Relaxed structures: In4AlGa3P6As2

Biaxial strain was applied to In4AlGa3P6As2 in the (001) plane. Positive strain is tensile. Indices refer to the conventional cell of the ordered crystal (Pm). On the hexagonal axes of the simpler crystal in which Al and Ga aren't told apart, (001) is of the type {0001}. The atoms and the rest of the lattice relaxed, so that the only stress is the imposed one.

In4AlGa3P6As2 (Pm), -0.8% biaxial strain in the (001) plane, relaxed in PBE (VASP):
{"group": "Pm", "cell": {"a": 7.021, "b": 4.056, "c": 13.696, "beta": 99.87}, "sites": [["Al", "1a", 0.9968, 0, 0.9917], ["As", "1a", 0.8112, 0, 0.4343], ["As", "1b", 0.311, 0.5, 0.4342], ["Ga", "1a", 0.2538, 0, 0.7603], ["Ga", "1b", 0.4973, 0.5, 0.992], ["Ga", "1b", 0.7536, 0.5, 0.7604], ["In", "1a", 0.5045, 0, 0.5145], ["In", "1a", 0.7466, 0, 0.2383], ["In", "1b", 0.0046, 0.5, 0.5147], ["In", "1b", 0.2459, 0.5, 0.2381], ["P", "1a", 0.056, 0, 0.1673], ["P", "1a", 0.3115, 0, 0.9376], ["P", "1a", 0.5685, 0, 0.7051], ["P", "1b", 0.0686, 0.5, 0.7052], ["P", "1b", 0.5563, 0.5, 0.1683], ["P", "1b", 0.8136, 0.5, 0.9379]]}

In4AlGa3P6As2 (Pm), -1.6% biaxial strain in the (001) plane, relaxed in PBE (VASP):
{"group": "Pm", "cell": {"a": 6.965, "b": 4.023, "c": 13.747, "beta": 99.76}, "sites": [["Al", "1a", 0.9968, 0, 0.9919], ["As", "1a", 0.811, 0, 0.4338], ["As", "1b", 0.3107, 0.5, 0.4337], ["Ga", "1a", 0.254, 0, 0.7607], ["Ga", "1b", 0.4973, 0.5, 0.9921], ["Ga", "1b", 0.7537, 0.5, 0.7607], ["In", "1a", 0.5047, 0, 0.5153], ["In", "1a", 0.747, 0, 0.2388], ["In", "1b", 0.0048, 0.5, 0.5155], ["In", "1b", 0.2463, 0.5, 0.2387], ["P", "1a", 0.0559, 0, 0.1667], ["P", "1a", 0.3113, 0, 0.9372], ["P", "1a", 0.5685, 0, 0.7049], ["P", "1b", 0.0686, 0.5, 0.7051], ["P", "1b", 0.5562, 0.5, 0.1676], ["P", "1b", 0.8133, 0.5, 0.9374]]}

In4AlGa3P6As2 (Pm), -2.4% biaxial strain in the (001) plane, relaxed in PBE (VASP):
{"group": "Pm", "cell": {"a": 6.908, "b": 3.991, "c": 13.799, "beta": 99.64}, "sites": [["Al", "1a", 0.9969, 0, 0.9922], ["As", "1a", 0.8108, 0, 0.4333], ["As", "1b", 0.3106, 0.5, 0.4332], ["Ga", "1a", 0.2541, 0, 0.7611], ["Ga", "1b", 0.4973, 0.5, 0.9922], ["Ga", "1b", 0.7538, 0.5, 0.7611], ["In", "1a", 0.5049, 0, 0.5161], ["In", "1a", 0.7472, 0, 0.2393], ["In", "1b", 0.005, 0.5, 0.5163], ["In", "1b", 0.2465, 0.5, 0.2392], ["P", "1a", 0.0557, 0, 0.1661], ["P", "1a", 0.3112, 0, 0.9367], ["P", "1a", 0.5684, 0, 0.7047], ["P", "1b", 0.0685, 0.5, 0.7049], ["P", "1b", 0.556, 0.5, 0.1669], ["P", "1b", 0.813, 0.5, 0.9369]]}

In4AlGa3P6As2 (Pm), -2.4% biaxial strain in the (001) plane, other dimensions held, relaxed in PBE (VASP):
{"group": "Pm", "cell": {"a": 6.908, "b": 3.991, "c": 13.637, "beta": 99.75}, "sites": [["Al", "1a", 0.9967, 0, 0.9916], ["As", "1a", 0.8109, 0, 0.4336], ["As", "1b", 0.3107, 0.5, 0.4335], ["Ga", "1a", 0.254, 0, 0.7606], ["Ga", "1b", 0.4971, 0.5, 0.9918], ["Ga", "1b", 0.7537, 0.5, 0.7607], ["In", "1a", 0.5049, 0, 0.5158], ["In", "1a", 0.747, 0, 0.2389], ["In", "1b", 0.005, 0.5, 0.516], ["In", "1b", 0.2464, 0.5, 0.2388], ["P", "1a", 0.0559, 0, 0.1664], ["P", "1a", 0.3114, 0, 0.9371], ["P", "1a", 0.5686, 0, 0.7052], ["P", "1b", 0.0687, 0.5, 0.7053], ["P", "1b", 0.5561, 0.5, 0.1673], ["P", "1b", 0.8131, 0.5, 0.9374]]}
